Computed properties of Ba4AgZn (P4/mmm)

The starting structure is a calculated one from the Alexandria database (agm005859269).

How was it computed?
r2SCAN: meta-GGA DFT (our DFT code), gave the structure
PBEsol: plane-wave DFT (our DFT code), relaxed for itself
PET-MAD-S 1.6: machine-learned potential, relaxed for itself
HSE06: hybrid DFT (our DFT code), relaxed for itself

Computing times, on virtual CPUs of a shared AMD EPYC server
Method | k-points | One run
r2SCAN (our DFT code) | 10×10×3 | 60 s on 1 CPU
r2SCAN (VASP) | 10×10×3 | not given
PBEsol (our DFT code) | 10×10×3 | 31 s on 1 CPU
rMS-RPBEl (VASP) | 10×10×3 | not given
r2SCAN+SOC (our DFT code) | 10×10×3 | 58 s on 4 CPUs
HSE06 (our DFT code) | 10×10×3 | 38 s on 8 CPUs
HISS (our DFT code) | 10×10×3 | 44 s on 8 CPUs
PET-MAD-S 1.6 | n/a | under 1 s on 1 CPU
One run is the wall time to compute the 6-atom cell from scratch, at fixed geometry with those k-points, plus any analysis of its bands, orbitals and charges, which differs between methods.

HSE06 tends to make a metal's bands too wide and its moments too large, so a GGA is often nearer to measurement. The density of states is a broadened average over interpolated bands, and can be 20% or more from the value at the Fermi level itself.

Where are the atoms?
Tetragonal, P4/mmm (No. 123), with a = 4.143 Å, c = 15.309 Å
Zn 1d (1/2, 1/2, 1/2)
Ag 1a (0, 0, 0)
Ba 2g (0, 0, 0.3755), 2h (1/2, 1/2, 0.1266)

What does the calculation predict?
Formation energy (eV/atom): r2SCAN gives −0.155, PBEsol gives −0.134, PET-MAD-S 1.6 gives −0.162, HSE06 gives −0.138
Bulk modulus (GPa): PBEsol gives 16, PET-MAD-S 1.6 gives 16, HSE06 gives 14
Density of states within 0.4 eV of E_F (states/eV per atom): r2SCAN gives 0.99, PBEsol gives 1.02, HSE06 gives 0.92
Shear modulus (GPa): PBEsol gives 11, PET-MAD-S 1.6 gives 8, HSE06 gives 9

What is known of its stability?
At 0 K, PBEsol finds no imaginary vibration at the zone centre.